Relaxed structures: ZrTe3

In ZrTe3, a fraction x of the Zr atoms was replaced by Ti. Every composition used one cell of 8 atoms with 2 of these sites, and the atoms and the lattice relaxed.

ZrTe3 (P21/m), relaxed in optPBE-vdW (VASP):
{"group": "P2_1/m", "cell": {"a": 6.011, "b": 3.953, "c": 10.407, "beta": 97.01}, "sites": [["Te", "2e", 0.0621, 0.75, 0.8282], ["Te", "2e", 0.2623, 0.25, 0.5531], ["Te", "2e", 0.418, 0.25, 0.1677], ["Zr", "2e", 0.2147, 0.75, 0.334]]}

ZrTe3 (P21/m), relaxed in HSE06+D3(BJ) (our DFT code):
{"group": "P2_1/m", "cell": {"a": 5.737, "b": 3.87, "c": 9.844, "beta": 98.28}, "sites": [["Te", "2e", 0.0808, 0.75, 0.837], ["Te", "2e", 0.2646, 0.25, 0.5557], ["Te", "2e", 0.4032, 0.25, 0.1522], ["Zr", "2e", 0.2083, 0.75, 0.3298]]}

ZrTiTe6 (Pm), relaxed in optPBE-vdW (VASP):
{"group": "Pm", "cell": {"a": 6.003, "b": 3.875, "c": 10.3, "beta": 97.48}, "sites": [["Te", "1a", 0.261, 0, 0.5428], ["Te", "1a", 0.4071, 0, 0.1722], ["Te", "1a", 0.9443, 0, 0.179], ["Te", "1b", 0.0704, 0.5, 0.8288], ["Te", "1b", 0.5814, 0.5, 0.8336], ["Te", "1b", 0.7345, 0.5, 0.443], ["Ti", "1b", 0.2148, 0.5, 0.3346], ["Zr", "1a", 0.7864, 0, 0.6659]]}

ZrTiTe6 (Pm), relaxed in HSE06+D3(BJ) (our DFT code):
{"group": "Pm", "cell": {"a": 5.733, "b": 3.759, "c": 9.704, "beta": 98.59}, "sites": [["Te", "1a", 0.2616, 0, 0.5464], ["Te", "1a", 0.3981, 0, 0.1588], ["Te", "1a", 0.9266, 0, 0.1687], ["Te", "1b", 0.0875, 0.5, 0.8387], ["Te", "1b", 0.5951, 0.5, 0.8509], ["Te", "1b", 0.7318, 0.5, 0.4383], ["Ti", "1b", 0.2075, 0.5, 0.3283], ["Zr", "1a", 0.7919, 0, 0.67]]}

ZrTiTe6 (Pm), relaxed in LDA (CP2K):
{"group": "Pm", "cell": {"a": 5.865, "b": 3.748, "c": 9.907, "beta": 96.42}, "sites": [["Te", "1a", 0.2595, 0, 0.5452], ["Te", "1a", 0.424, 0, 0.1677], ["Te", "1a", 0.9478, 0, 0.1721], ["Te", "1b", 0.0618, 0.5, 0.8361], ["Te", "1b", 0.5708, 0.5, 0.8406], ["Te", "1b", 0.7364, 0.5, 0.4409], ["Ti", "1b", 0.2181, 0.5, 0.3303], ["Zr", "1a", 0.7816, 0, 0.6673]]}

TiTe3 (P21/m), relaxed in optPBE-vdW (VASP):
{"group": "P2_1/m", "cell": {"a": 5.982, "b": 3.772, "c": 10.182, "beta": 97.14}, "sites": [["Te", "2e", 0.0568, 0.75, 0.8231], ["Te", "2e", 0.2629, 0.25, 0.5463], ["Te", "2e", 0.4197, 0.25, 0.1711], ["Ti", "2e", 0.2186, 0.75, 0.3335]]}
